Relaxed structures: HfZrS4

The crystal structure of HfZrS4 was changed from P-4m2 to I41/a, Cmmm or P21/c. The composition was held, and the atoms and the lattice relaxed within each structure's symmetry.

HfZrS4 (I41/a), unstable to distortion according to a learned potential, relaxed in PBEsol (Quantum ESPRESSO):
{"group": "I4_1/a", "origin": 2, "cell": {"a": 6.161, "c": 12.669}, "sites": [["Hf", "4b", 0, 0.25, 0.625], ["S", "16f", 0.2208, 0.4876, 0.2745], ["Zr", "4a", 0, 0.25, 0.125]]}

HfZrS4 (Cmmm), unstable to distortion according to a learned potential, relaxed in PBEsol (Quantum ESPRESSO):
{"group": "Cmmm", "cell": {"a": 8.553, "b": 8.561, "c": 3.675}, "sites": [["Hf", "2b", 0, 0.5, 0], ["S", "4g", 0.1999, 0, 0], ["S", "4j", 0, 0.3022, 0.5], ["Zr", "2d", 0, 0, 0.5]]}

HfZrS4 (P21/c), relaxed in PBEsol (Quantum ESPRESSO):
{"group": "P2_1/c", "cell": {"a": 6.764, "b": 6.257, "c": 6.762, "beta": 114.67}, "sites": [["Hf", "2a", 0, 0, 0], ["S", "4e", 0.1252, 0.6599, 0.8722], ["S", "4e", 0.3724, 0.157, 0.1249], ["Zr", "2d", 0.5, 0, 0.5]]}
